Relaxed structures: HfNb6AlC4

One point defect at a time was put into HfNb6AlC4: Hf-on-Nb antisite (site 2 of 3); Nb vacancy (site 3 of 3). The perfect cell has 48 atoms. Its lattice was held, and the atoms relaxed.

HfNb6AlC4 (P-6m2), relaxed in r2SCAN:
{"group": "P-6m2", "cell": {"a": 3.139, "c": 19.671}, "sites": [["Al", "1b", 0, 0, 0.5], ["C", "2h", "1/3", "2/3", 0.3251], ["C", "2i", "2/3", "1/3", 0.1905], ["Hf", "1a", 0, 0, 0], ["Nb", "2g", 0, 0, 0.2581], ["Nb", "2h", "1/3", "2/3", 0.1285], ["Nb", "2i", "2/3", "1/3", 0.3864]]}

HfNb6AlC4 (P-6m2), relaxed in PBEsol:
{"group": "P-6m2", "cell": {"a": 3.115, "c": 19.565}, "sites": [["Al", "1b", 0, 0, 0.5], ["C", "2h", "1/3", "2/3", 0.1902], ["C", "2i", "2/3", "1/3", 0.3249], ["Hf", "1a", 0, 0, 0], ["Nb", "2g", 0, 0, 0.2578], ["Nb", "2h", "1/3", "2/3", 0.386], ["Nb", "2i", "2/3", "1/3", 0.1285]]}

HfNb6AlC4 (P-6m2), relaxed in r2SCAN+rVV10:
{"group": "P-6m2", "cell": {"a": 3.132, "c": 19.639}, "sites": [["Al", "1b", 0, 0, 0.5], ["C", "2h", "1/3", "2/3", 0.1904], ["C", "2i", "2/3", "1/3", 0.325], ["Hf", "1a", 0, 0, 0], ["Nb", "2g", 0, 0, 0.258], ["Nb", "2h", "1/3", "2/3", 0.3865], ["Nb", "2i", "2/3", "1/3", 0.1281]]}

A neutral Hf-on-Nb antisite (site 2 of 3) in HfNb6AlC4 (P-6m2), 48-atom cell, relaxed in r2SCAN:
{"group": "P3m1", "cell": {"a": 6.279, "c": 19.671}, "sites": [["Al", "1b", "1/3", "2/3", 0.5004], ["Al", "3d", 0.3403, 0.1701, 0.4987], ["C", "1a", 0, 0, 0.1902], ["C", "1a", 0, 0, 0.8102], ["C", "1c", "2/3", "1/3", 0.3248], ["C", "1c", "2/3", "1/3", 0.675], ["C", "3d", 0.1664, 0.3327, 0.3248], ["C", "3d", 0.1677, 0.3354, 0.6758], ["C", "3d", 0.5, 0, 0.1903], ["C", "3d", 0.5002, 0.0005, 0.8103], ["Hf", "1a", 0, 0, 0.612], ["Hf", "1b", "1/3", "2/3", 0.9995], ["Hf", "3d", 0.3329, 0.1664, 0.0004], ["Nb", "1a", 0, 0, 0.3869], ["Nb", "1b", "1/3", "2/3", 0.2577], ["Nb", "1b", "1/3", "2/3", 0.7425], ["Nb", "1c", "2/3", "1/3", 0.1284], ["Nb", "1c", "2/3", "1/3", 0.8716], ["Nb", "3d", 0.0005, 0.5003, 0.6141], ["Nb", "3d", 0.0005, 0.5003, 0.3856], ["Nb", "3d", 0.1667, 0.3335, 0.1283], ["Nb", "3d", 0.1668, 0.3337, 0.8718], ["Nb", "3d", 0.3331, 0.1666, 0.258], ["Nb", "3d", 0.3339, 0.167, 0.7423]]}

A neutral Hf-on-Nb antisite (site 2 of 3) in HfNb6AlC4 (P-6m2), 48-atom cell, relaxed in PBEsol:
{"group": "P3m1", "cell": {"a": 6.23, "c": 19.565}, "sites": [["Al", "1b", "1/3", "2/3", 0.5005], ["Al", "3d", 0.3397, 0.1698, 0.4988], ["C", "1a", 0, 0, 0.1898], ["C", "1a", 0, 0, 0.8106], ["C", "1c", "2/3", "1/3", 0.3244], ["C", "1c", "2/3", "1/3", 0.6754], ["C", "3d", 0.1664, 0.3328, 0.3245], ["C", "3d", 0.1678, 0.3355, 0.6761], ["C", "3d", 0.5, 0, 0.1898], ["C", "3d", 0.5002, 0.0004, 0.8107], ["Hf", "1a", 0, 0, 0.6125], ["Hf", "1b", "1/3", "2/3", 0.9996], ["Hf", "3d", 0.333, 0.1665, 0.0002], ["Nb", "1a", 0, 0, 0.3863], ["Nb", "1b", "1/3", "2/3", 0.2574], ["Nb", "1b", "1/3", "2/3", 0.7429], ["Nb", "1c", "2/3", "1/3", 0.1283], ["Nb", "1c", "2/3", "1/3", 0.8715], ["Nb", "3d", 0.0005, 0.5003, 0.6147], ["Nb", "3d", 0.0005, 0.5003, 0.3852], ["Nb", "3d", 0.1667, 0.3334, 0.1283], ["Nb", "3d", 0.1668, 0.3336, 0.8717], ["Nb", "3d", 0.3332, 0.1666, 0.2576], ["Nb", "3d", 0.3339, 0.1669, 0.7427]]}

A neutral Hf-on-Nb antisite (site 2 of 3) in HfNb6AlC4 (P-6m2), 48-atom cell, relaxed in r2SCAN+rVV10:
{"group": "P3m1", "cell": {"a": 6.264, "c": 19.639}, "sites": [["Al", "1b", "1/3", "2/3", 0.5004], ["Al", "3d", 0.3401, 0.17, 0.4987], ["C", "1a", 0, 0, 0.19], ["C", "1a", 0, 0, 0.8103], ["C", "1c", "2/3", "1/3", 0.3247], ["C", "1c", "2/3", "1/3", 0.6752], ["C", "3d", 0, 0.5, 0.1901], ["C", "3d", 0.1664, 0.3328, 0.3247], ["C", "3d", 0.1677, 0.3353, 0.6759], ["C", "3d", 0.5002, 0.0005, 0.8104], ["Hf", "1a", 0, 0, 0.6119], ["Hf", "1b", "1/3", "2/3", 0.9993], ["Hf", "3d", 0.333, 0.1665, 0.0004], ["Nb", "1a", 0, 0, 0.387], ["Nb", "1b", "1/3", "2/3", 0.2576], ["Nb", "1b", "1/3", "2/3", 0.7426], ["Nb", "1c", "2/3", "1/3", 0.1281], ["Nb", "1c", "2/3", "1/3", 0.872], ["Nb", "3d", 0.0005, 0.5002, 0.614], ["Nb", "3d", 0.0005, 0.5003, 0.3856], ["Nb", "3d", 0.1668, 0.3335, 0.128], ["Nb", "3d", 0.1668, 0.3336, 0.8721], ["Nb", "3d", 0.3331, 0.1666, 0.2579], ["Nb", "3d", 0.3339, 0.167, 0.7424]]}

A neutral Nb vacancy (site 3 of 3) in HfNb6AlC4 (P-6m2), 48-atom cell, relaxed in r2SCAN:
{"group": "P3m1", "cell": {"a": 6.279, "c": 19.671}, "sites": [["Al", "1a", 0, 0, 0.499], ["Al", "3d", 0.0069, 0.5035, 0.499], ["C", "1b", "1/3", "2/3", 0.3244], ["C", "1b", "1/3", "2/3", 0.6746], ["C", "1c", "2/3", "1/3", 0.1915], ["C", "1c", "2/3", "1/3", 0.8095], ["C", "3d", 0.1664, 0.3327, 0.8098], ["C", "3d", 0.1721, 0.3443, 0.1884], ["C", "3d", 0.3342, 0.1671, 0.6746], ["C", "3d", 0.3399, 0.1699, 0.3262], ["Hf", "1a", 0, 0, 0.0014], ["Hf", "3d", 0.0002, 0.5001, 0.001], ["Nb", "1a", 0, 0, 0.7417], ["Nb", "1b", "1/3", "2/3", 0.1258], ["Nb", "1b", "1/3", "2/3", 0.8716], ["Nb", "1c", "2/3", "1/3", 0.3888], ["Nb", "1c", "2/3", "1/3", 0.6127], ["Nb", "3d", 0.1643, 0.3285, 0.3833], ["Nb", "3d", 0.1665, 0.333, 0.6135], ["Nb", "3d", 0.3263, 0.1632, 0.1326], ["Nb", "3d", 0.3335, 0.1667, 0.8718], ["Nb", "3d", 0.5001, 0.0002, 0.7416], ["Nb", "3d", 0.5003, 0.0006, 0.2584]]}

A neutral Nb vacancy (site 3 of 3) in HfNb6AlC4 (P-6m2), 48-atom cell, relaxed in PBEsol:
{"group": "P3m1", "cell": {"a": 6.23, "c": 19.565}, "sites": [["Al", "1a", 0, 0, 0.4989], ["Al", "3d", 0.0049, 0.5024, 0.4989], ["C", "1b", "1/3", "2/3", 0.3242], ["C", "1b", "1/3", "2/3", 0.675], ["C", "1c", "2/3", "1/3", 0.1909], ["C", "1c", "2/3", "1/3", 0.81], ["C", "3d", 0.1665, 0.333, 0.8102], ["C", "3d", 0.1711, 0.3422, 0.1886], ["C", "3d", 0.334, 0.167, 0.675], ["C", "3d", 0.3372, 0.1686, 0.3252], ["Hf", "1a", 0, 0, 0.0011], ["Hf", "3d", 0.5002, 0.0005, 0.0017], ["Nb", "1a", 0, 0, 0.7421], ["Nb", "1b", "1/3", "2/3", 0.126], ["Nb", "1b", "1/3", "2/3", 0.8719], ["Nb", "1c", "2/3", "1/3", 0.3876], ["Nb", "1c", "2/3", "1/3", 0.6133], ["Nb", "3d", 0.1645, 0.3291, 0.383], ["Nb", "3d", 0.1666, 0.3331, 0.6139], ["Nb", "3d", 0.3267, 0.1633, 0.1321], ["Nb", "3d", 0.3336, 0.1668, 0.8719], ["Nb", "3d", 0.5001, 0.0002, 0.7421], ["Nb", "3d", 0.5003, 0.0006, 0.2579]]}

A neutral Nb vacancy (site 3 of 3) in HfNb6AlC4 (P-6m2), 48-atom cell, relaxed in r2SCAN+rVV10:
{"group": "P3m1", "cell": {"a": 6.264, "c": 19.639}, "sites": [["Al", "1a", 0, 0, 0.499], ["Al", "3d", 0.0066, 0.5033, 0.499], ["C", "1b", "1/3", "2/3", 0.3244], ["C", "1b", "1/3", "2/3", 0.6748], ["C", "1c", "2/3", "1/3", 0.1913], ["C", "1c", "2/3", "1/3", 0.8097], ["C", "3d", 0.1664, 0.3328, 0.8099], ["C", "3d", 0.1718, 0.3437, 0.1884], ["C", "3d", 0.3341, 0.1671, 0.6747], ["C", "3d", 0.3392, 0.1696, 0.3259], ["Hf", "1a", 0, 0, 0.0017], ["Hf", "3d", 0.0001, 0.5, 0.001], ["Nb", "1a", 0, 0, 0.7419], ["Nb", "1b", "1/3", "2/3", 0.1255], ["Nb", "1b", "1/3", "2/3", 0.872], ["Nb", "1c", "2/3", "1/3", 0.3887], ["Nb", "1c", "2/3", "1/3", 0.6126], ["Nb", "3d", 0.1643, 0.3286, 0.3833], ["Nb", "3d", 0.1665, 0.3331, 0.6135], ["Nb", "3d", 0.3265, 0.1633, 0.1322], ["Nb", "3d", 0.3334, 0.1667, 0.8722], ["Nb", "3d", 0.5001, 0.0003, 0.7418], ["Nb", "3d", 0.5003, 0.0006, 0.2583]]}
